Relaxed structures: Co2AgAl3

Hydrostatic pressure was applied to Co2AgAl3. The atoms and the lattice relaxed at each pressure.

Co2AgAl3 (Cm), at 1.5 GPa, relaxed in PBE (VASP):
{"group": "Cm", "cell": {"a": 9.174, "b": 2.82, "c": 6.537, "beta": 107.12}, "sites": [["Ag", "2a", 0.0219, 0, 0.5349], ["Al", "2a", 0.1589, 0.5, 0.9103], ["Al", "2a", 0.3085, 0, 0.6303], ["Al", "2a", 0.3807, 0, 0.1954], ["Co", "2a", 0.1817, 0.5, 0.2945], ["Co", "2a", 0.4483, 0.5, 0.9347]]}

Co2AgAl3 (Cm), at 3 GPa, relaxed in PBE (VASP):
{"group": "Cm", "cell": {"a": 9.143, "b": 2.81, "c": 6.514, "beta": 107.19}, "sites": [["Ag", "2a", 0.0218, 0, 0.535], ["Al", "2a", 0.1593, 0.5, 0.9096], ["Al", "2a", 0.3086, 0, 0.6304], ["Al", "2a", 0.3804, 0, 0.1955], ["Co", "2a", 0.1811, 0.5, 0.294], ["Co", "2a", 0.4489, 0.5, 0.9355]]}

Co2AgAl3 (Cm), at 4.5 GPa, relaxed in PBE (VASP):
{"group": "Cm", "cell": {"a": 9.112, "b": 2.801, "c": 6.492, "beta": 107.26}, "sites": [["Ag", "2a", 0.0216, 0, 0.5351], ["Al", "2a", 0.1597, 0.5, 0.9089], ["Al", "2a", 0.3086, 0, 0.6306], ["Al", "2a", 0.3801, 0, 0.1957], ["Co", "2a", 0.1806, 0.5, 0.2935], ["Co", "2a", 0.4495, 0.5, 0.9362]]}
